CdPbZr2S6 (Pmm2)

This crystal was derived from CaPbZr2S6 (Pmm2; itself made from PbTiO3 by substitution) by replacing Ca by Cd.

We optimised the atoms and lattice with plane-wave PBEsol in VASP, keeping the symmetry. We then ran the hybrid HSE06@PBE (GPAW) on the result. For comparison we relaxed it with the machine-learned potential PET-MAD-S 1.6.

Computing times, on virtual CPUs of a shared Intel Xeon (Granite Rapids) server
Method | k-points | One run
PBEsol (VASP) | 5×3×5 | not given
r2SCAN (our DFT code) | 5×3×5 | 50 s on 1 CPU
HSE06@PBE (GPAW) | 3×2×3 | not given
PET-MAD-S 1.6 | n/a | under 1 s on 1 CPU
One run is the wall time to compute the 10-atom cell from scratch, at fixed geometry with those k-points, plus any analysis of its bands, orbitals and charges, which differs between methods.

A machine-learned potential finds that this structure, once disturbed, distorts and gains at least 137 meV per atom. The HSE06@PBE k-mesh misses a band edge, which was reached by a step of 0.29 eV along the PBEsol bands. Spin-orbit coupling is left out of the properties listed below, though the crystal holds Pb. The formation energy's elemental references include the S8 molecule.

Band gap (eV): PBEsol gives 0.57, HSE06@PBE gives 1.74
Formation energy (eV/atom): PBEsol gives −0.926, PET-MAD-S 1.6 gives −1.165
Volume per atom (Å³): PBEsol gives 25.61, PET-MAD-S 1.6 gives 26.47

In PBEsol the gap is indirect; the valence edge is mainly S p; the conduction edge is mainly Zr d.

At 0 K, PET-MAD-S 1.6 finds it unstable, with imaginary vibration at the zone centre (down to 33i cm⁻¹).

data_CdPbZr2S6
_symmetry_space_group_name_H-M 'Pmm2'
_symmetry_Int_Tables_number 25
_cell_length_a 4.978
_cell_length_b 10.012
_cell_length_c 5.139
_cell_angle_alpha 90
_cell_angle_beta 90
_cell_angle_gamma 90
loop_
_atom_site_label
_atom_site_fract_x
_atom_site_fract_y
_atom_site_fract_z
S1 0.5 0 0.5197
S2 0 0.2545 0.5601
S3 0.5 0.2702 0.0006
S4 0.5 0.5 0.5534
Cd1 0 0 0.6524
Zr1 0.5 0.2564 0.4501
Pb1 0 0.5 0.8726